Relaxed structures: ScAl2GaO6

One point defect at a time was put into ScAl2GaO6: Sc-on-Ga antisite; H interstitial. The perfect cell has 40 atoms. Its lattice was held, and the atoms relaxed.

A neutral Sc-on-Ga antisite in ScAl2GaO6 (R3), 40-atom cell, relaxed in r2SCAN (VASP):
{"group": "R3", "cell": {"a": 9.906, "c": 13.517}, "sites": [["Al", "3a", 0, 0, 0.3488], ["Al", "3a", 0, 0, 0.6527], ["Al", "9b", 0.0014, 0.5023, 0.3469], ["Al", "9b", 0.1671, 0.8327, 0.9857], ["Ga", "9b", 0.1666, 0.8328, 0.4734], ["O", "9b", 0.0018, 0.8467, 0.7443], ["O", "9b", 0.0051, 0.3466, 0.7462], ["O", "9b", 0.0118, 0.8217, 0.0772], ["O", "9b", 0.0259, 0.676, 0.5853], ["O", "9b", 0.0293, 0.1773, 0.5875], ["O", "9b", 0.1519, 0.4743, 0.5886], ["O", "9b", 0.1574, 0.0126, 0.2563], ["O", "9b", 0.1713, 0.6789, 0.0786], ["Sc", "3a", 0, 0, 0.14], ["Sc", "3a", 0, 0, 0.8616], ["Sc", "9b", 0.169, 0.3386, 0.1957]]}

A neutral Sc-on-Ga antisite in ScAl2GaO6 (R3), 40-atom cell, relaxed in PBEsol (VASP):
{"group": "R3", "cell": {"a": 9.916, "c": 13.51}, "sites": [["Al", "3a", 0, 0, 0.3488], ["Al", "3a", 0, 0, 0.6526], ["Al", "9b", 0.0012, 0.5022, 0.3471], ["Al", "9b", 0.1672, 0.3346, 0.9855], ["Ga", "9b", 0.1666, 0.8327, 0.4727], ["O", "9b", 0.002, 0.8472, 0.7447], ["O", "9b", 0.005, 0.347, 0.7464], ["O", "9b", 0.0122, 0.8221, 0.0779], ["O", "9b", 0.0252, 0.6762, 0.5853], ["O", "9b", 0.0285, 0.1776, 0.5873], ["O", "9b", 0.1529, 0.4751, 0.5885], ["O", "9b", 0.1569, 0.0117, 0.2557], ["O", "9b", 0.1714, 0.6794, 0.0788], ["Sc", "3a", 0, 0, 0.1398], ["Sc", "3a", 0, 0, 0.8618], ["Sc", "9b", 0.169, 0.3384, 0.1957]]}

A neutral H interstitial in ScAl2GaO6 (R3), 40-atom cell, relaxed in r2SCAN (VASP):
41
Lattice="-2.8596 4.5057 4.9529 5.7191 4.5057 0 -2.8596 4.5057 -4.9529" pbc="T T T"
O 1.321 8.047 -3.965
O -0.127 5.627 -3.277
O -2.772 5.574 -3.052
Al -1.443 4.312 -2.457
Ga 1.431 6.408 -2.429
Sc -1.46 7.126 -2.364
Al 1.413 9.211 -2.437
O 2.75 7.928 -1.849
O 0.218 7.964 -1.619
O -0.11 3.516 -1.486
O -3.029 7.948 -1.44
O -1.419 5.584 -0.893
O 4.008 5.629 -0.913
O 1.299 10.078 -0.762
O 1.472 5.587 -0.693
O -1.341 10.089 -0.745
Ga -0.139 1.576 0.022
Al 2.91 4.445 -0.021
Al -0.037 4.69 -0.016
Ga -2.896 6.424 0.03
Sc 2.857 7.24 0.036
Al -0.019 8.851 0.002
Al -2.841 9.212 0.016
Sc -0.02 11.682 0.003
H 1.711 2.627 0.132
O 1.505 3.447 0.648
O -1.526 7.96 0.603
O -1.191 3.469 0.87
O -4.07 7.974 0.866
O 1.255 7.966 1.018
O 2.911 5.63 1.541
O -0.006 10.09 1.525
O -0.085 5.538 1.666
O -2.788 5.594 1.756
Al 1.393 9.21 2.441
Al -1.419 4.338 2.477
Ga 1.408 6.418 2.478
Sc -1.458 7.175 2.473
O 2.754 8.003 3.101
O 0.203 7.948 3.344
O -1.286 5.635 3.993

A neutral H interstitial in ScAl2GaO6 (R3), 40-atom cell, relaxed in PBEsol (VASP):
41
Lattice="-2.8624 4.5033 4.9579 5.7249 4.5033 0 -2.8624 4.5033 -4.9579" pbc="T T T"
O 1.335 8.042 -3.972
O -0.13 5.623 -3.273
O -2.77 5.586 -3.066
Al -1.439 4.31 -2.461
Ga 1.433 6.392 -2.433
Sc -1.459 7.127 -2.363
Al 1.418 9.209 -2.443
O 2.754 7.929 -1.844
O 0.215 7.958 -1.626
O -0.101 3.501 -1.486
O -3.026 7.953 -1.447
O -1.415 5.584 -0.902
O 4.011 5.639 -0.91
O 1.296 10.08 -0.764
O 1.476 5.588 -0.687
O -1.341 10.09 -0.739
Ga -0.151 1.602 0.026
Al 2.913 4.438 -0.017
Al -0.032 4.684 -0.016
Ga -2.897 6.405 0.03
Sc 2.849 7.236 0.033
Al -0.019 8.845 0.002
Al -2.848 9.208 0.018
Sc -0.018 11.676 0.004
H 1.717 2.597 0.108
O -1.529 7.951 0.609
O 1.506 3.424 0.651
O -1.198 3.454 0.861
O -4.08 7.966 0.86
O 1.261 7.959 1.019
O 2.913 5.631 1.54
O -0.001 10.091 1.523
O -0.094 5.535 1.67
O -2.785 5.593 1.763
Al 1.396 9.205 2.447
Al -1.425 4.334 2.478
Ga 1.407 6.402 2.484
Sc -1.456 7.175 2.472
O 2.756 8 3.118
O 0.197 7.946 3.343
O -1.297 5.658 4.014
